Relaxed structures: TaNi2Si2

In TaNi2Si2, every Ta atom was replaced by Zr or Nb. Each began in the structure of TaNi2Si2, and the atoms and the lattice relaxed within its symmetry.

TaNi2Si2 (I4/mmm), relaxed in mBEEF (VASP):
{"group": "I4/mmm", "cell": {"a": 3.557, "c": 9.804}, "sites": [["Ni", "4d", 0, 0.5, 0.25], ["Si", "4e", 0, 0, 0.3847], ["Ta", "2a", 0, 0, 0]]}

ZrNi2Si2 (I4/mmm), relaxed in mBEEF (VASP):
{"group": "I4/mmm", "cell": {"a": 3.747, "c": 9.511}, "sites": [["Ni", "4d", 0, 0.5, 0.25], ["Si", "4e", 0, 0, 0.3791], ["Zr", "2a", 0, 0, 0]]}

NbNi2Si2 (I4/mmm), relaxed in mBEEF (VASP):
{"group": "I4/mmm", "cell": {"a": 3.572, "c": 9.82}, "sites": [["Nb", "2a", 0, 0, 0], ["Ni", "4d", 0, 0.5, 0.25], ["Si", "4e", 0, 0, 0.3841]]}

ZrNi2Si2 (I4/mmm), held on the lattice of TaNi2Si2, relaxed in r2SCAN (our DFT code):
{"group": "I4/mmm", "cell": {"a": 3.575, "c": 9.895}, "sites": [["Ni", "4d", 0, 0.5, 0.25], ["Si", "4e", 0, 0, 0.3838], ["Zr", "2a", 0, 0, 0]]}

ZrNi2Si2 (I4/mmm), held on the lattice of TaNi2Si2, relaxed in PBEsol (our DFT code):
{"group": "I4/mmm", "cell": {"a": 3.57, "c": 9.877}, "sites": [["Ni", "4d", 0, 0.5, 0.25], ["Si", "4e", 0, 0, 0.384], ["Zr", "2a", 0, 0, 0]]}

ZrNi2Si2 (I4/mmm), held on the lattice of TaNi2Si2, relaxed in mBEEF (VASP):
{"group": "I4/mmm", "cell": {"a": 3.558, "c": 9.803}, "sites": [["Ni", "4d", 0, 0.5, 0.25], ["Si", "4e", 0, 0, 0.3841], ["Zr", "2a", 0, 0, 0]]}

ZrNi2Si2 (I4/mmm), held on the lattice of TaNi2Si2, relaxed in HSE06 (our DFT code):
{"group": "I4/mmm", "cell": {"a": 3.577, "c": 9.846}, "sites": [["Ni", "4d", 0, 0.5, 0.25], ["Si", "4e", 0, 0, 0.3834], ["Zr", "2a", 0, 0, 0]]}

ZrNi2Si2 (I4/mmm), held on the lattice of TaNi2Si2, relaxed in LDA (SIESTA):
{"group": "I4/mmm", "cell": {"a": 3.547, "c": 9.801}, "sites": [["Ni", "4d", 0, 0.5, 0.25], ["Si", "4e", 0, 0, 0.3842], ["Zr", "2a", 0, 0, 0]]}
